Crystal record: Mo3W5Cr (Imm2)

Mo3W5Cr was derived from Mo8Cr (I4/mmm) by replacing 62.5% of the Mo by W in an ordered pattern.

How was it computed?
r2SCAN: meta-GGA DFT (our DFT code), gave the structure
HSE06: hybrid DFT (our DFT code), relaxed for itself
PBEsol: plane-wave DFT (our DFT code), relaxed for itself
PET-OMat-S: machine-learned potential, relaxed for itself

Computing times, on virtual CPUs of a shared Intel Xeon server
Method | k-points | One run
r2SCAN (our DFT code) | 10×10×10 | 3.4 min on 2 CPUs
r2SCAN (VASP) | 10×10×10 | not given
PBEsol (our DFT code) | 10×10×10 | 2.5 min on 2 CPUs
r2SCAN-L (VASP) | 10×10×10 | not given
r2SCAN+rVV10 (our DFT code) | 10×10×10 | 4.2 min on 1 CPU
HISS (our DFT code) | 10×10×10 | 2.6 min on 16 CPUs
HSE06 (our DFT code) | 10×10×10 | 2.4 min on 16 CPUs
PET-OMat-S | n/a | under 1 s on 1 CPU
One run is the wall time to compute the 9-atom cell from scratch, at fixed geometry with those k-points, plus any analysis of its bands, orbitals and charges, which differs between methods.

The properties listed below are for a state with no moment on Cr. HSE06 tends to make a metal's bands too wide and its moments too large, so a GGA is often nearer to measurement. The density of states is a broadened average over interpolated bands, and can be 20% or more from the value at the Fermi level itself.

Where are the atoms?
The crystal is orthorhombic, Imm2 (No. 44), with a = 3.137 Å, b = 9.386 Å, c = 9.387 Å. Its sites are Cr 2a (0, 0, 0); W 4d (0, 0.336, 0.663), 4d (0, 0.337, 0.337), 2a (0, 0, 0.332); Mo 4d (0, 0.332, 0.000), 2a (0, 0, 0.669).

What is known of its stability?
At 0 K, PET-OMat-S finds no imaginary vibration in a supercell of 18 atoms. In r2SCAN it is unstable against its elements.

What does the calculation predict?
Property | Method and value
Formation energy (eV/atom) | r2SCAN gives 0.059, HSE06 gives 0.138, PBEsol gives 0.028, PET-OMat-S gives 0.027
Volume per atom (Å³) | r2SCAN gives 15.35, HSE06 gives 15.21, PBEsol gives 15.10, PET-OMat-S gives 15.57
Bulk modulus (GPa) | PET-OMat-S gives 272
Density of states within 0.4 eV of E_F (states/eV per atom) | r2SCAN gives 0.52, HSE06 gives 0.39, PBEsol gives 0.59

It has no band gap in r2SCAN, and the states at the Fermi level are mainly W d and Mo d. It has none in HISS or HSE06 either.